Relaxed structures: Au2Cu3InSn6

One point defect at a time was put into Au2Cu3InSn6: Au-on-Cu antisite (next to 1 Cu, 1 In and 6 Sn); Sn vacancy (next to 4 Cu). The perfect cell has 36 atoms. Its lattice was held, and the atoms relaxed.

Au2Cu3InSn6 (Cm), relaxed in r2SCAN+D3(BJ)-ATM:
{"group": "Cm", "cell": {"a": 12.927, "b": 4.3, "c": 9.262, "beta": 90.22}, "sites": [["Au", "2a", 0.1744, 0.5, 0.673], ["Au", "2a", 0.4989, 0, 0.4868], ["Cu", "2a", 0.3292, 0, 0.3327], ["Cu", "2a", 0.3378, 0.5, 0.8432], ["Cu", "2a", 0.4965, 0.5, 0.9977], ["In", "2a", 0.1661, 0, 0.1657], ["Sn", "2a", 0.0231, 0, 0.7006], ["Sn", "2a", 0.1247, 0.5, 0.9561], ["Sn", "2a", 0.2075, 0.5, 0.3827], ["Sn", "2a", 0.3153, 0, 0.651], ["Sn", "2a", 0.3749, 0, 0.0176], ["Sn", "2a", 0.4517, 0.5, 0.2928]]}

A neutral Au-on-Cu antisite (next to 1 Cu, 1 In and 6 Sn) in Au2Cu3InSn6 (Cm), 36-atom cell, relaxed in r2SCAN:
36
Lattice="-6.4899 -6.4775 -0.1591 6.4899 -6.4775 0.1591 -0.1713 0 9.3061" pbc="T T T"
Cu -0.034 -8.64 0.037
Cu -0.034 -4.315 0.037
Au 6.446 -6.478 0.158
Sn 1.64 -6.478 0.448
Sn 1.705 -10.718 0.455
Sn 1.705 -2.237 0.455
Cu -2.118 -8.633 1.444
Cu -2.118 -4.322 1.444
Cu 4.293 -6.478 1.602
Sn -6.245 -6.478 2.706
Sn 0.257 -8.651 2.79
Sn 0.257 -4.304 2.79
Au -4.283 -8.613 2.954
Au -4.283 -4.342 2.954
Au 2.175 -6.478 3.1
Sn -2.445 -6.478 3.199
Sn 4.016 -8.642 3.369
Sn 4.016 -4.313 3.369
Au -0.11 -10.756 4.774
Au -0.079 -6.478 4.783
Au -0.11 -2.199 4.774
Sn -3.925 -8.634 5.66
Sn -3.925 -4.321 5.66
Sn 2.631 -6.478 5.784
Cu -2.317 -6.478 6.074
Cu 4.148 -8.643 6.309
Cu 4.148 -4.312 6.309
Sn -0.785 -8.642 6.576
Sn 5.768 -6.478 6.63
Sn -0.785 -4.313 6.576
In -4.357 -6.478 7.682
In 1.961 -8.595 7.754
In 1.961 -4.36 7.754
Sn -1.875 -10.714 9.072
Sn -1.875 -2.241 9.072
Sn -1.759 -6.478 9.159

A neutral Au-on-Cu antisite (next to 1 Cu, 1 In and 6 Sn) in Au2Cu3InSn6 (Cm), 36-atom cell, relaxed in PBEsol:
36
Lattice="-6.4397 -6.4328 -0.1769 6.4397 -6.4328 0.1769 -0.1435 0 9.2664" pbc="T T T"
Cu -0.03 -8.582 0.039
Cu -0.03 -4.283 0.039
Au 6.411 -6.433 0.188
Sn 1.72 -10.639 0.458
Sn 1.662 -6.433 0.451
Sn 1.72 -2.227 0.458
Cu -2.108 -8.572 1.423
Cu -2.108 -4.293 1.423
Cu 4.255 -6.433 1.595
Sn -6.196 -6.433 2.678
Sn 0.252 -8.585 2.778
Sn 0.252 -4.28 2.778
Au -4.249 -8.558 2.933
Au -4.249 -4.307 2.933
Au 2.161 -6.433 3.095
Sn -2.418 -6.433 3.184
Sn 3.995 -8.581 3.369
Sn 3.995 -4.284 3.369
Au -0.095 -10.676 4.755
Au -0.055 -6.433 4.771
Au -0.095 -2.189 4.755
Sn -3.891 -8.577 5.625
Sn -3.891 -4.289 5.625
Sn 2.632 -6.433 5.762
Cu -2.291 -6.433 6.025
Cu 4.14 -8.582 6.306
Cu 4.14 -4.284 6.306
Sn -0.758 -8.574 6.548
Sn -0.758 -4.291 6.548
Sn 5.768 -6.433 6.63
In -4.295 -6.433 7.637
In 1.957 -8.532 7.717
In 1.957 -4.334 7.717
Sn -1.85 -10.649 9.024
Sn -1.85 -2.217 9.024
Sn -1.728 -6.433 9.108

A neutral Sn vacancy (next to 4 Cu) in Au2Cu3InSn6 (Cm), 36-atom cell, relaxed in r2SCAN:
35
Lattice="-6.4899 -6.4775 -0.1591 6.4899 -6.4775 0.1591 -0.1713 0 9.3061" pbc="T T T"
Sn -4.685 -8.225 0.088
Sn -4.685 -4.73 0.088
Sn 1.572 -6.478 0.413
Cu -2.177 -8.603 1.396
Cu -2.177 -4.352 1.396
Cu 4.271 -6.478 1.554
Sn -6.336 -6.478 2.584
Sn 0.21 -8.641 2.703
Sn 0.21 -4.314 2.703
Au 2.08 -10.78 2.995
Au 2.08 -2.175 2.995
Au 2.159 -6.478 3.095
Sn -2.54 -6.478 3.189
Sn 3.916 -8.681 3.373
Sn 3.916 -4.274 3.373
Au -0.146 -6.478 4.733
Au -0.201 -10.821 4.768
Au -0.201 -2.134 4.768
Sn -4.064 -8.461 5.666
Sn -4.064 -4.494 5.666
Sn 2.531 -6.478 5.846
Cu -2.433 -6.478 6.083
Cu 4.024 -8.684 6.241
Cu 4.024 -4.271 6.241
Sn -0.853 -8.609 6.544
Sn -0.853 -4.346 6.544
Sn 5.709 -6.478 6.762
In 1.945 -8.772 7.858
In 1.945 -4.183 7.858
In -2.107 -6.478 8.867
Sn -1.83 -10.776 9.086
Sn -1.83 -2.179 9.086
Cu -0.315 -8.56 9.276
Cu -0.315 -4.395 9.276
Cu 6.169 -6.478 9.418

A neutral Sn vacancy (next to 4 Cu) in Au2Cu3InSn6 (Cm), 36-atom cell, relaxed in PBEsol:
35
Lattice="-6.4397 -6.4328 -0.1769 6.4397 -6.4328 0.1769 -0.1435 0 9.2664" pbc="T T T"
Sn -4.645 -8.175 0.071
Sn -4.645 -4.69 0.071
Sn 1.587 -6.433 0.402
Cu -2.167 -8.546 1.376
Cu -2.167 -4.32 1.376
Cu 4.223 -6.433 1.544
Sn -6.297 -6.433 2.551
Sn 0.213 -8.59 2.693
Sn 0.213 -4.276 2.693
Au 2.074 -10.719 3.004
Au 2.074 -2.146 3.004
Au 2.135 -6.433 3.084
Sn -2.501 -6.433 3.164
Sn 3.888 -8.619 3.361
Sn 3.888 -4.247 3.361
Au -0.193 -10.731 4.728
Au -0.131 -6.433 4.714
Au -0.193 -2.135 4.728
Sn -4.044 -8.365 5.654
Sn -4.044 -4.5 5.654
Sn 2.521 -6.433 5.824
Cu -2.38 -6.433 6.085
Cu 4.019 -8.615 6.233
Cu 4.019 -4.251 6.233
Sn -0.815 -8.557 6.513
Sn -0.815 -4.308 6.513
Sn 5.75 -6.433 6.751
In 1.946 -8.715 7.812
In 1.946 -4.15 7.812
In -2.043 -6.433 8.839
Sn -1.807 -10.701 9.039
Sn -1.807 -2.165 9.039
Cu -0.271 -8.516 9.245
Cu -0.271 -4.35 9.245
Cu 6.148 -6.433 9.397

A neutral Sn vacancy (next to 4 Cu) in Au2Cu3InSn6 (Cm), 36-atom cell, relaxed in r2SCAN+D3(BJ)-ATM:
35
Lattice="-6.4618 -6.4493 -0.151 6.4618 -6.4493 0.151 -0.1811 0 9.2599" pbc="T T T"
Sn -4.659 -8.189 0.079
Sn -4.659 -4.709 0.079
Sn 1.563 -6.449 0.406
Cu -2.172 -8.566 1.391
Cu -2.172 -4.333 1.391
Cu 4.248 -6.449 1.535
Sn -6.315 -6.449 2.575
Sn 0.204 -8.602 2.694
Sn 0.204 -4.297 2.694
Au 2.064 -10.734 2.978
Au 2.064 -2.164 2.978
Au 2.146 -6.449 3.079
Sn -2.537 -6.449 3.175
Sn 3.896 -8.643 3.346
Sn 3.896 -4.255 3.346
Au -0.205 -10.771 4.741
Au -0.154 -6.449 4.71
Au -0.205 -2.127 4.741
Sn -4.057 -8.419 5.657
Sn -4.057 -4.48 5.657
Sn 2.513 -6.449 5.821
Cu -2.429 -6.449 6.068
Cu 4.001 -8.645 6.207
Cu 4.001 -4.254 6.207
Sn -0.854 -8.573 6.516
Sn -0.854 -4.326 6.516
Sn 5.69 -6.449 6.72
In 1.926 -8.728 7.812
In 1.926 -4.171 7.812
In -2.104 -6.449 8.831
Sn -1.835 -10.729 9.039
Sn -1.835 -2.17 9.039
Cu -0.319 -8.53 9.234
Cu -0.319 -4.369 9.234
Cu 6.135 -6.449 9.36
